Relaxed structures: Sn5TeSe5

In Sn5TeSe5, one Se atom in 15 (site 1 of 3) was replaced by S or As. All runs used one cell of 33 atoms, in which the atoms and the lattice relaxed.

Sn5TeSe5 (P-1), relaxed in r2SCAN (our DFT code):
{"group": "P-1", "cell": {"a": 5.955, "b": 7.208, "c": 8.529, "alpha": 106.78, "beta": 90.2, "gamma": 114.36}, "sites": [["Se", "1f", 0.5, 0, 0.5], ["Se", "2i", 0.1657, 0.3297, 0.3244], ["Se", "2i", 0.1712, 0.3461, 0.8514], ["Sn", "1a", 0, 0, 0], ["Sn", "2i", 0.323, 0.653, 0.1771], ["Sn", "2i", 0.3358, 0.6703, 0.6469], ["Te", "1d", 0.5, 0, 0]]}

Sn5TeSe5 (P-1), relaxed in PBEsol (our DFT code):
{"group": "P-1", "cell": {"a": 5.9, "b": 7.123, "c": 8.413, "alpha": 106.53, "beta": 90.19, "gamma": 114.45}, "sites": [["Se", "1f", 0.5, 0, 0.5], ["Se", "2i", 0.1626, 0.3245, 0.3273], ["Se", "2i", 0.1732, 0.3472, 0.8489], ["Sn", "1a", 0, 0, 0], ["Sn", "2i", 0.3263, 0.6543, 0.1802], ["Sn", "2i", 0.333, 0.6657, 0.6491], ["Te", "1d", 0.5, 0, 0]]}

Sn5TeSe5 (P-1), relaxed in r2SCAN+D3(BJ)-ATM (our DFT code):
{"group": "P-1", "cell": {"a": 5.923, "b": 7.163, "c": 8.461, "alpha": 106.66, "beta": 90.19, "gamma": 114.38}, "sites": [["Se", "1f", 0.5, 0, 0.5], ["Se", "2i", 0.164, 0.3265, 0.3258], ["Se", "2i", 0.1704, 0.3446, 0.8487], ["Sn", "1a", 0, 0, 0], ["Sn", "2i", 0.323, 0.6532, 0.1781], ["Sn", "2i", 0.3352, 0.6688, 0.6476], ["Te", "1d", 0.5, 0, 0]]}

Sn5TeSe5 (P-1), relaxed in HSE06 (our DFT code):
{"group": "P-1", "cell": {"a": 6.017, "b": 7.165, "c": 8.575, "alpha": 106.29, "beta": 91.61, "gamma": 114.42}, "sites": [["Se", "1f", 0.5, 0, 0.5], ["Se", "2i", 0.1637, 0.3517, 0.857], ["Se", "2i", 0.1751, 0.333, 0.3213], ["Sn", "1a", 0, 0, 0], ["Sn", "2i", 0.3019, 0.6585, 0.1801], ["Sn", "2i", 0.3402, 0.6663, 0.6481], ["Te", "1d", 0.5, 0, 0]]}

Sn5TeSe5 (P-1), relaxed in LDA (CP2K):
{"group": "P-1", "cell": {"a": 5.865, "b": 7.08, "c": 8.327, "alpha": 106.49, "beta": 90.15, "gamma": 114.46}, "sites": [["Se", "1f", 0.5, 0, 0.5], ["Se", "2i", 0.1635, 0.3261, 0.3279], ["Se", "2i", 0.1726, 0.3458, 0.8479], ["Sn", "1a", 0, 0, 0], ["Sn", "2i", 0.3253, 0.6513, 0.1778], ["Sn", "2i", 0.3338, 0.6674, 0.6493], ["Te", "1d", 0.5, 0, 0]]}

S substituting for Se (site 1 of 3) in Sn5TeSe5 (P-1), 1 in 15, relaxed in r2SCAN (our DFT code) (doubtful: the cells may differ in a second way, such as a distortion that only some of them made, so their differences needn't come from the stated change):
{"group": "P-1", "cell": {"a": 9.453, "b": 10.413, "c": 11.12, "alpha": 108.07, "beta": 90.41, "gamma": 111.63}, "sites": [["S", "1d", 0.5, 0, 0], ["Se", "2i", 0.0506, 0.8907, 0.1071], ["Se", "2i", 0.1066, 0.7828, 0.7264], ["Se", "2i", 0.1918, 0.6616, 0.3446], ["Se", "2i", 0.2345, 0.5618, 0.9522], ["Se", "2i", 0.3012, 0.4403, 0.5529], ["Se", "2i", 0.3785, 0.2391, 0.7711], ["Se", "2i", 0.4411, 0.1198, 0.3944], ["Sn", "1e", 0.5, 0.5, 0], ["Sn", "2i", 0.0472, 0.3913, 0.1076], ["Sn", "2i", 0.1245, 0.3039, 0.7322], ["Sn", "2i", 0.1663, 0.1687, 0.3359], ["Sn", "2i", 0.2103, 0.037, 0.9412], ["Sn", "2i", 0.2795, 0.9231, 0.5437], ["Sn", "2i", 0.3911, 0.7561, 0.8054], ["Sn", "2i", 0.4549, 0.6302, 0.3963], ["Te", "1b", 0, 0, 0.5], ["Te", "2i", 0.3377, 0.3426, 0.174]]}

S substituting for Se (site 1 of 3) in Sn5TeSe5 (P-1), 1 in 15, relaxed in PBEsol (our DFT code):
{"group": "P-1", "cell": {"a": 9.313, "b": 10.264, "c": 10.961, "alpha": 108.39, "beta": 90.58, "gamma": 112.12}, "sites": [["S", "1d", 0.5, 0, 0], ["Se", "2i", 0.0451, 0.8918, 0.1101], ["Se", "2i", 0.1057, 0.7756, 0.7187], ["Se", "2i", 0.1661, 0.6646, 0.3351], ["Se", "2i", 0.2294, 0.5579, 0.9492], ["Se", "2i", 0.2925, 0.4424, 0.559], ["Se", "2i", 0.3778, 0.2263, 0.775], ["Se", "2i", 0.437, 0.1091, 0.3852], ["Sn", "1e", 0.5, 0.5, 0], ["Sn", "2i", 0.0482, 0.397, 0.1138], ["Sn", "2i", 0.113, 0.2942, 0.7334], ["Sn", "2i", 0.1657, 0.1686, 0.3345], ["Sn", "2i", 0.2227, 0.0394, 0.9356], ["Sn", "2i", 0.2841, 0.9326, 0.5497], ["Sn", "2i", 0.3886, 0.7465, 0.7938], ["Sn", "2i", 0.4465, 0.6269, 0.4008], ["Te", "1b", 0, 0, 0.5], ["Te", "2i", 0.3342, 0.3354, 0.1682]]}

S substituting for Se (site 1 of 3) in Sn5TeSe5 (P-1), 1 in 15, relaxed in r2SCAN+D3(BJ)-ATM (our DFT code):
{"group": "P-1", "cell": {"a": 9.355, "b": 10.318, "c": 11.014, "alpha": 108.15, "beta": 90.56, "gamma": 112.04}, "sites": [["S", "1d", 0.5, 0, 0], ["Se", "2i", 0.0489, 0.8914, 0.1098], ["Se", "2i", 0.1051, 0.7783, 0.7205], ["Se", "2i", 0.1699, 0.6647, 0.3361], ["Se", "2i", 0.2294, 0.557, 0.9485], ["Se", "2i", 0.2909, 0.4398, 0.5561], ["Se", "2i", 0.3795, 0.2298, 0.7752], ["Se", "2i", 0.4392, 0.1122, 0.3881], ["Sn", "1e", 0.5, 0.5, 0], ["Sn", "2i", 0.0487, 0.3966, 0.1132], ["Sn", "2i", 0.1162, 0.2957, 0.7325], ["Sn", "2i", 0.1672, 0.1708, 0.3366], ["Sn", "2i", 0.2162, 0.0402, 0.9358], ["Sn", "2i", 0.2817, 0.9279, 0.5459], ["Sn", "2i", 0.3904, 0.7528, 0.7986], ["Sn", "2i", 0.448, 0.6271, 0.3988], ["Te", "1b", 0, 0, 0.5], ["Te", "2i", 0.3354, 0.3359, 0.169]]}

S substituting for Se (site 1 of 3) in Sn5TeSe5 (P-1), 1 in 15, relaxed in HSE06 (our DFT code) (doubtful: the cells may differ in a second way, such as a distortion that only some of them made, so their differences needn't come from the stated change):
{"group": "P-1", "cell": {"a": 9.497, "b": 10.392, "c": 11.126, "alpha": 107.72, "beta": 90.54, "gamma": 111.4}, "sites": [["S", "1d", 0.5, 0, 0], ["Se", "2i", 0.0494, 0.8891, 0.1076], ["Se", "2i", 0.1049, 0.7818, 0.7291], ["Se", "2i", 0.2053, 0.6584, 0.3496], ["Se", "2i", 0.24, 0.5638, 0.9532], ["Se", "2i", 0.3088, 0.441, 0.5521], ["Se", "2i", 0.3764, 0.2424, 0.7706], ["Se", "2i", 0.4377, 0.12, 0.3965], ["Sn", "1e", 0.5, 0.5, 0], ["Sn", "2i", 0.0476, 0.3893, 0.1073], ["Sn", "2i", 0.1272, 0.3084, 0.7328], ["Sn", "2i", 0.1624, 0.1621, 0.3305], ["Sn", "2i", 0.2099, 0.0345, 0.9432], ["Sn", "2i", 0.2805, 0.9221, 0.5442], ["Sn", "2i", 0.3916, 0.7564, 0.8086], ["Sn", "2i", 0.4649, 0.6357, 0.3974], ["Te", "1b", 0, 0, 0.5], ["Te", "2i", 0.3386, 0.3472, 0.1769]]}

S substituting for Se (site 1 of 3) in Sn5TeSe5 (P-1), 1 in 15, relaxed in LDA (CP2K):
{"group": "P-1", "cell": {"a": 9.238, "b": 10.169, "c": 10.893, "alpha": 108.48, "beta": 90.53, "gamma": 111.93}, "sites": [["S", "1d", 0.5, 0, 0], ["Se", "2i", 0.0466, 0.892, 0.1103], ["Se", "2i", 0.1065, 0.7762, 0.7196], ["Se", "2i", 0.1658, 0.664, 0.3359], ["Se", "2i", 0.2285, 0.5579, 0.9487], ["Se", "2i", 0.291, 0.4425, 0.5584], ["Se", "2i", 0.3789, 0.2263, 0.7757], ["Se", "2i", 0.4383, 0.1095, 0.3863], ["Sn", "1e", 0.5, 0.5, 0], ["Sn", "2i", 0.0493, 0.3975, 0.1142], ["Sn", "2i", 0.1158, 0.2944, 0.7342], ["Sn", "2i", 0.1664, 0.1701, 0.3357], ["Sn", "2i", 0.2186, 0.0397, 0.9345], ["Sn", "2i", 0.283, 0.9318, 0.5484], ["Sn", "2i", 0.3894, 0.7476, 0.7949], ["Sn", "2i", 0.448, 0.6268, 0.4012], ["Te", "1b", 0, 0, 0.5], ["Te", "2i", 0.3345, 0.335, 0.168]]}

As substituting for Se (site 1 of 3) in Sn5TeSe5 (P-1), 1 in 15, relaxed in r2SCAN (our DFT code) (doubtful: the cells may differ in a second way, such as a distortion that only some of them made, so their differences needn't come from the stated change):
33
Lattice="3.8679 -3.0641 8.0492 -2.6044 6.1822 8.0368 -6.59 -9.3324 -0.0266" pbc="T T T"
Sn -2.799 -2.901 1.525
Se -5.175 -9.428 2.751
Sn -5.442 -6.051 2.922
Se -1.426 -3.05 4.006
Sn -3.884 -2.919 5.131
Se -4.08 -0.077 5.179
Sn -3.884 -9.007 5.256
Se -3.951 -6.294 5.392
Se 0.276 -0.082 6.536
Sn 0.053 -2.837 6.583
Se -0.06 -6.281 6.75
Sn -6.503 -6.222 6.757
Se -6.557 -3.409 7.16
Te -2.563 -9.456 7.951
Sn -2.615 -0.061 7.963
Sn -2.695 -6.285 8.088
Te -2.794 -3.288 8.062
Te -2.691 2.921 8.082
Sn -2.571 6.111 8.104
Se -5.283 -0.144 8.9
Se -5.37 -6.493 9.327
Se 0.9 -3.205 9.502
Sn -5.34 -2.786 9.548
Sn 1.258 0.069 9.546
Se -1.436 -0.103 10.554
Se -1.47 -6.339 10.726
Sn -1.517 -2.795 10.757
Sn -1.256 3.272 10.873
As -4.001 -3.436 12
Se -4.041 -9.155 12.071
Sn -0.048 0.183 13.356
Se -0.006 2.966 13.561
Sn -2.661 -2.731 14.398

As substituting for Se (site 1 of 3) in Sn5TeSe5 (P-1), 1 in 15, relaxed in PBEsol (our DFT code) (doubtful: this method may have relaxed the cell to another structure than the given one):
33
Lattice="3.8819 -2.9479 7.9406 -2.5871 5.9058 7.8996 -6.4692 -8.8539 -0.0483" pbc="T T T"
Sn -6.453 -8.828 -0.035
Sn -2.757 -2.928 1.399
Se -5.203 -8.814 2.645
Sn -5.256 -5.903 2.78
Se -1.326 -2.882 3.93
Sn -3.778 -8.835 5.127
Sn -3.84 -2.955 5.089
Se -3.871 0.036 5.233
Se -3.783 -5.886 5.256
Sn -6.339 -5.916 6.458
Sn 0.152 -2.93 6.5
Se 0.007 -5.895 6.64
Se 0.093 0.009 6.62
Se -6.384 -2.914 6.792
Te -2.591 -8.821 7.941
Sn -2.627 -5.875 7.912
Te -2.593 -2.92 7.86
Sn -2.611 0.024 7.904
Te -2.601 2.981 7.916
Se -5.26 0.023 9.008
Se -5.232 -5.852 9.141
Se 1.174 -2.937 9.215
Sn 1.124 -0.005 9.347
Sn -5.259 -2.926 9.407
Se -1.418 -5.832 10.532
Se -1.447 0.015 10.544
Sn -1.411 -2.928 10.682
Sn -1.344 2.955 10.704
Se -3.879 -8.559 11.88
As -3.886 -3.783 11.864
Sn 0.003 -0.003 13.067
Se 0.137 3.034 13.229
Sn -2.53 -2.916 14.295

As substituting for Se (site 1 of 3) in Sn5TeSe5 (P-1), 1 in 15, relaxed in r2SCAN+D3(BJ)-ATM (our DFT code) (doubtful: the cells may differ in a second way, such as a distortion that only some of them made, so their differences needn't come from the stated change):
33
Lattice="3.8466 -3.0312 7.9969 -2.585 6.0969 7.975 -6.5313 -9.2009 -0.0252" pbc="T T T"
Sn -2.774 -2.894 1.498
Se -5.173 -9.27 2.734
Sn -5.372 -5.976 2.878
Se -1.393 -3.049 3.978
Sn -3.854 -2.914 5.105
Sn -3.857 -8.922 5.219
Se -4.006 -0.071 5.171
Se -3.871 -6.198 5.334
Sn 0.072 -2.85 6.548
Se 0.21 -0.079 6.516
Se -0.06 -6.175 6.684
Sn -6.425 -6.132 6.676
Se -6.486 -3.317 7.068
Te -2.561 -9.312 7.924
Sn -2.582 -0.06 7.912
Sn -2.671 -6.194 8.024
Te -2.747 -3.215 7.996
Te -2.652 2.901 8.01
Sn -2.566 6.029 8.026
Se -5.256 -0.111 8.889
Se -5.309 -6.363 9.261
Se 0.969 -3.148 9.43
Sn -5.301 -2.77 9.491
Sn 1.229 0.062 9.478
Se -1.444 -0.089 10.516
Se -1.474 -6.225 10.654
Sn -1.477 -2.795 10.696
Sn -1.275 3.207 10.793
As -3.959 -3.457 11.934
Se -3.991 -9.055 11.988
Sn -0.038 0.159 13.24
Se 0.035 2.954 13.437
Sn -2.623 -2.728 14.316

As substituting for Se (site 1 of 3) in Sn5TeSe5 (P-1), 1 in 15, relaxed in HSE06 (our DFT code) (doubtful: the cells may differ in a second way, such as a distortion that only some of them made, so their differences needn't come from the stated change):
33
Lattice="3.84 -3.0495 8.0705 -2.5838 6.208 8.0783 -6.5871 -9.3763 -0.0388" pbc="T T T"
Sn -2.809 -2.916 1.59
Se -5.134 -9.457 2.722
Sn -5.43 -6.087 2.938
Se -1.456 -3.025 4.054
Sn -3.867 -8.984 5.236
Sn -3.919 -2.946 5.177
Se -4.128 -0.084 5.216
Se -3.967 -6.3 5.382
Se 0.359 -0.054 6.473
Sn 0.044 -2.795 6.577
Sn -6.501 -6.289 6.812
Se -0.088 -6.273 6.754
Se -6.536 -3.456 7.237
Te -2.529 -9.485 7.874
Sn -2.614 -0.05 7.988
Sn -2.697 -6.303 8.144
Te -2.813 -3.309 8.127
Te -2.7 2.927 8.129
Sn -2.531 6.132 8.151
Se -5.262 -0.142 8.883
Se -5.377 -6.55 9.359
Se 0.816 -3.21 9.58
Sn -5.32 -2.749 9.569
Sn 1.285 0.05 9.612
Se -1.408 -0.087 10.575
Se -1.516 -6.365 10.771
Sn -1.531 -2.762 10.793
Sn -1.223 3.301 10.917
As -4.002 -3.43 12.022
Se -4.064 -9.197 12.086
Sn -0.06 0.205 13.427
Se -0.018 2.975 13.605
Sn -2.697 -2.646 14.393
